Relaxed structures: SiO2

Biaxial strain was applied to SiO2 in the (001) plane. Positive strain is tensile. The atoms and the rest of the lattice relaxed, so that the only stress is the imposed one.

SiO2 (C2221), -2% biaxial strain in the (001) plane, relaxed in PBEsol (VASP):
{"group": "C222_1", "cell": {"a": 4.901, "b": 8.698, "c": 8.323}, "sites": [["O", "4a", 0.2022, 0.5, 0.5], ["O", "4b", 0, 0.3479, 0.25], ["O", "8c", 0.1755, 0.2911, 0.9537], ["Si", "8c", 0.0856, 0.3365, 0.4364]]}

SiO2 (C2221), -1% biaxial strain in the (001) plane, relaxed in PBEsol (VASP):
{"group": "C222_1", "cell": {"a": 4.951, "b": 8.786, "c": 8.321}, "sites": [["O", "4a", 0.1893, 0.5, 0], ["O", "4b", 0, 0.3461, 0.75], ["O", "8c", 0.1752, 0.2866, 0.455], ["Si", "8c", 0.0827, 0.3361, 0.9368]]}

SiO2 (C2221), +1% biaxial strain in the (001) plane, relaxed in PBEsol (VASP):
{"group": "C222_1", "cell": {"a": 5.051, "b": 8.964, "c": 8.325}, "sites": [["O", "4a", 0.1593, 0.5, 0], ["O", "4b", 0, 0.3421, 0.75], ["O", "8c", 0.1738, 0.2762, 0.4581], ["Si", "8c", 0.0761, 0.3353, 0.9377]]}

SiO2 (C2221), +2% biaxial strain in the (001) plane, relaxed in PBEsol (VASP):
{"group": "C222_1", "cell": {"a": 5.101, "b": 9.053, "c": 8.336}, "sites": [["O", "4a", 0.14, 0.5, 0.5], ["O", "4b", 0, 0.3398, 0.25], ["O", "8c", 0.1735, 0.2698, 0.9604], ["Si", "8c", 0.0715, 0.3349, 0.4381]]}

SiO2 (C2221), +2% biaxial strain in the (001) plane, other dimensions held, relaxed in PBEsol (VASP):
{"group": "C222_1", "cell": {"a": 5.101, "b": 9.053, "c": 8.319}, "sites": [["O", "4a", 0.1416, 0.5, 0.5], ["O", "4b", 0, 0.3396, 0.25], ["O", "8c", 0.1709, 0.2694, 0.9595], ["Si", "8c", 0.0733, 0.3348, 0.4382]]}
